Relaxed structures: Lu2SSe2

The S and Se atoms of Lu2SSe2 were arranged in different patterns on the sites that they share. All patterns used one cell of 10 atoms with 6 of these sites, and the atoms and the lattice relaxed.

Lu2SSe2 (C2/m), Immm order, relaxed in HSE06 (VASP):
{"group": "C2/m", "cell": {"a": 6.805, "b": 12.117, "c": 3.896, "beta": 124.92}, "sites": [["Lu", "4g", 0, 0.156, 0], ["S", "2c", 0, 0, 0.5], ["Se", "4h", 0, 0.3204, 0.5]]}

Lu2SSe2 (started in C2/m), Immm order, relaxed in PBEsol (VASP) (doubtful: it relaxed to a cell whose proportions differ from the given one's by over 8%):
{"group": "Immm", "cell": {"a": 3.838, "b": 5.525, "c": 11.813}, "sites": [["Lu", "4i", 0, 0, 0.1576], ["S", "2b", 0, 0.5, 0.5], ["Se", "4j", 0, 0.5, 0.1741]]}

Lu2SSe2 (C2/m), Immm order, relaxed in r2SCAN (VASP):
{"group": "C2/m", "cell": {"a": 6.792, "b": 12.016, "c": 3.891, "beta": 124.92}, "sites": [["Lu", "4g", 0, 0.1566, 0], ["S", "2c", 0, 0, 0.5], ["Se", "4h", 0, 0.3222, 0.5]]}

Lu2SSe2 (Imm2), relaxed in HSE06 (VASP):
{"group": "Imm2", "cell": {"a": 3.968, "b": 5.456, "c": 12.48}, "sites": [["Lu", "2a", 0, 0, 0.1639], ["Lu", "2a", 0, 0, 0.8425], ["S", "2b", 0, 0.5, 0.8076], ["Se", "2b", 0, 0.5, 0.1853], ["Se", "2b", 0, 0.5, 0.5007]]}

Lu2SSe2 (Imm2), relaxed in PBEsol (VASP) (doubtful: it relaxed to a cell whose proportions differ from the given one's by over 8%):
{"group": "Imm2", "cell": {"a": 3.903, "b": 5.399, "c": 12.162}, "sites": [["Lu", "2a", 0, 0, 0.1661], ["Lu", "2a", 0, 0, 0.8408], ["S", "2b", 0, 0.5, 0.8126], ["Se", "2b", 0, 0.5, 0.1795], ["Se", "2b", 0, 0.5, 0.501]]}

Lu2SSe2 (started in Imm2), relaxed in r2SCAN (VASP):
{"group": "C2", "cell": {"a": 6.723, "b": 12.336, "c": 3.952, "beta": 125.98}, "sites": [["Lu", "2a", 0, 0.1648, 0], ["Lu", "2a", 0, 0.8417, 0], ["S", "2b", 0, 0.31, 0.5], ["Se", "2b", 0, 0.0007, 0.5], ["Se", "2b", 0, 0.6827, 0.5]]}

Lu2SSe2 (C2/m), C2/m order, relaxed in PBEsol (VASP) (doubtful: it relaxed to a cell whose proportions differ from the given one's by over 8%):
{"group": "C2/m", "cell": {"a": 6.643, "b": 12.217, "c": 6.652, "beta": 108.12}, "sites": [["Lu", "8j", 0.2447, 0.3381, 0.7562], ["S", "4g", 0, 0.3088, 0], ["Se", "2a", 0, 0, 0], ["Se", "2d", 0, 0.5, 0.5], ["Se", "4h", 0, 0.1782, 0.5]]}

Lu2SSe2 (C2/m), C2/m order, relaxed in r2SCAN (VASP):
{"group": "C2/m", "cell": {"a": 6.707, "b": 12.406, "c": 6.713, "beta": 107.84}, "sites": [["Lu", "8j", 0.245, 0.1608, 0.2564], ["S", "4h", 0, 0.1937, 0.5], ["Se", "2a", 0, 0, 0], ["Se", "2d", 0, 0.5, 0.5], ["Se", "4g", 0, 0.3183, 0]]}

Lu2SSe2 (C2), relaxed in PBEsol (VASP) (doubtful: it relaxed to a cell whose proportions differ from the given one's by over 8%):
{"group": "C2", "cell": {"a": 6.694, "b": 11.994, "c": 6.692, "beta": 109.25}, "sites": [["Lu", "4c", 0.243, 0.4116, 0.2452], ["Lu", "4c", 0.2499, 0.092, 0.2402], ["S", "2a", 0, 0.2502, 0], ["S", "2a", 0, 0.564, 0], ["Se", "2a", 0, 0.9255, 0], ["Se", "2b", 0, 0.0734, 0.5], ["Se", "2b", 0, 0.429, 0.5], ["Se", "2b", 0, 0.7508, 0.5]]}

Lu2SSe2 (C2), relaxed in r2SCAN (VASP):
{"group": "C2", "cell": {"a": 6.76, "b": 12.18, "c": 6.756, "beta": 108.98}, "sites": [["Lu", "4c", 0.2432, 0.4104, 0.2456], ["Lu", "4c", 0.25, 0.5928, 0.7593], ["S", "2a", 0, 0.25, 0], ["S", "2a", 0, 0.5611, 0], ["Se", "2a", 0, 0.9291, 0], ["Se", "2b", 0, 0.0704, 0.5], ["Se", "2b", 0, 0.4321, 0.5], ["Se", "2b", 0, 0.7507, 0.5]]}
